Relaxed structures: GeS2

One point defect at a time was put into GeS2: S vacancy; Ge vacancy; Li interstitial. The perfect cell has 30 atoms. Its lattice was held, and the atoms relaxed.

A neutral S vacancy in GeS2 (I-42d), 30-atom cell, relaxed in PBEsol (GPAW):
29
Lattice="0 0 9.0376 -8.354 2.7847 4.5188 -2.7847 -8.354 4.5188" pbc="T T T"
S -1.394 -1.494 3.366
Ge -2.78 -2.816 4.538
S -6.934 1.284 5.62
S -4.077 -1.396 5.686
S -3.763 -6.992 6.032
Ge -8.338 -0.045 6.755
Ge -2.755 0.014 6.814
Ge -2.428 -5.494 7.067
S -6.922 -6.823 7.734
S -9.73 -4.211 7.901
S -4.08 -4.217 7.948
S -6.939 -1.39 7.87
S -1.364 -1.252 8.031
S -4.16 1.322 7.962
Ge -5.553 -5.55 8.978
Ge -5.589 -0.037 9.041
Ge -11.018 -5.553 9.138
S -4.243 -6.949 10.14
S -6.91 -4.194 10.133
S -1.446 -4.1 10.157
S -4.27 -1.404 10.227
S -9.697 -1.313 10.19
S -6.989 1.311 10.16
Ge -5.62 -2.808 11.329
S -7.092 -1.476 12.363
S -4.244 -4.136 12.509
Ge -8.743 -2.722 13.275
S -7.376 -4.199 14.292
Ge -8.449 -5.564 15.703

A neutral Ge vacancy in GeS2 (I-42d), 30-atom cell, relaxed in PBEsol (GPAW):
{"group": "I-4", "cell": {"a": 12.453, "c": 9.038}, "sites": [["Ge", "2d", 0, 0.5, 0.75], ["Ge", "8g", 0.0926, 0.1775, 0.2349], ["Ge", "8g", 0.1142, 0.6885, 0.0172], ["S", "8g", 0.0316, 0.3377, 0.1609], ["S", "8g", 0.0362, 0.925, 0.343], ["S", "8g", 0.041, 0.353, 0.6176], ["S", "8g", 0.0509, 0.8337, 0.9071], ["S", "8g", 0.2284, 0.7692, 0.62]]}

A neutral Li interstitial in GeS2 (I-42d), 30-atom cell, relaxed in PBEsol (GPAW):
31
Lattice="0 0 9.0376 -8.354 2.7847 4.5188 -2.7847 -8.354 4.5188" pbc="T T T"
S -1.353 -1.385 3.444
Ge -2.755 -2.756 4.555
S -7.009 1.334 5.551
S -4.106 -6.965 5.698
S -4.127 -1.353 5.666
Ge -2.759 -5.528 6.772
Ge -2.752 0.017 6.773
Ge -8.336 0.026 6.856
S -6.944 -6.903 7.949
S -9.705 -4.177 7.948
S -4.133 -4.175 7.906
S -6.9 -1.322 7.931
S -1.378 -1.337 7.906
S -4.06 1.345 8.077
Ge -5.511 -5.549 9.016
Ge -5.549 0 9.132
S -6.857 -4.06 10.07
S -4.19 -6.9 10.217
S -9.737 -1.374 10.184
S -4.175 -1.378 10.241
S -6.903 1.433 10.198
Li -8.325 -5.54 11.334
Ge -5.529 -2.752 11.374
S -6.964 -1.405 12.45
S -4.158 -4.127 12.481
S -9.805 -4.07 12.595
Ge -2.785 -8.316 13.534
Ge -8.316 -2.726 13.651
S -6.961 -4.16 14.717
S -9.691 -1.348 14.761
Ge -8.325 -5.54 15.852
